VGaO3 (R3c)

VGaO3 was derived from Al2O3 (R-3c) by replacing 50% of the Al by Ga in an ordered pattern, then replacing Al by V.

We optimised the atoms and lattice with plane-wave r2SCAN in VASP, keeping the symmetry. We then ran the hybrid HSE06 (VASP) on the result. For comparison we relaxed it with PBEsol (VASP).

Computing times, on virtual CPUs of a shared Intel Xeon server
Method | k-points | One run
r2SCAN (VASP) | 8×8×8 | not given
PBEsol (VASP) | 8×8×8 | not given
v2-sregTM (VASP) | 8×8×8 | not given
HSE06 (VASP) | 5×5×5 | not given
RPA@r2SCAN (VASP) | n/a | not given
PBEsol+DMFT (w2dynamics) | 10×10×10 | 9.3 min on 8 CPUs
One run is the wall time to compute the 10-atom cell from scratch, at fixed geometry with those k-points, plus any analysis of its bands, orbitals and charges, which differs between methods. The RPA's time for a cell covers about twenty starts of its program, on the primitive cell and several k-meshes, which count as one run. DMFT's k-points and times are for primitive cells, which can have fewer atoms, and one run covers its bands and all the iterations of its loop.

The density of states is a broadened average over interpolated bands, and can be 20% or more from the value at the Fermi level itself. Bulk VGaO3 was computed with parallel spins. At its relaxed geometry under PBEsol, the lower of two antiparallel starts ends about 50 meV per magnetic atom higher, and no other order was tried.

Property | r2SCAN | HSE06 | PBEsol
Band gap (eV) | 0.44 | 2.80 | 0.00
Formation energy (eV/atom) | −2.345 | n/a | −2.084
Spin moment per atom (μB) | 0.40 | 0.40 | 0.40
Volume per atom (Å³) | 10.00 | n/a | 9.88
Density of states at E_F (states/eV per atom) | n/a | n/a | 0.59

In r2SCAN the valence edge is mainly V d; the conduction edge is mainly V d. Dynamical mean-field theory (PBEsol+DMFT in w2dynamics; U = 5.8 eV and J = 0.64 eV on V d; a static U of 8 eV on O p) describes the paramagnet at 600 K. Such results depend on U and J, and a gap is typically 0.6 eV off. The paramagnet is an insulator, whose states are 88% V d just below the gap and 92% just above. It has a gap of about 1.5 eV and unscreened d moments of up to 2.0 μB.

At 0 K, the machine-learned potential MACE-MPA-0 finds no imaginary vibration in a supercell of 80 atoms. The RPA's numerical error is about 5 meV per atom in a crystal with a clear gap and 15 in one without (40 in a magnetic metal), or at times three times that, so it doesn't resolve smaller differences. In RPA@r2SCAN (VASP), at the r2SCAN geometry, this crystal's formation energy from the elements is −2.263 eV/atom.

The crystal is trigonal (R3c). Its primitive cell in POSCAR format:
VGaO3
1.0
2.5224 1.4563 4.5372
-2.5224 1.4563 4.5372
0 -2.9126 4.5372
O Ga V
6 2 2
Direct
0.0536 0.445 0.7554
0.945 0.5536 0.2554
0.7554 0.0536 0.445
0.2554 0.945 0.5536
0.445 0.7554 0.0536
0.5536 0.2554 0.945
0.644 0.644 0.644
0.144 0.144 0.144
0.352 0.352 0.352
0.852 0.852 0.852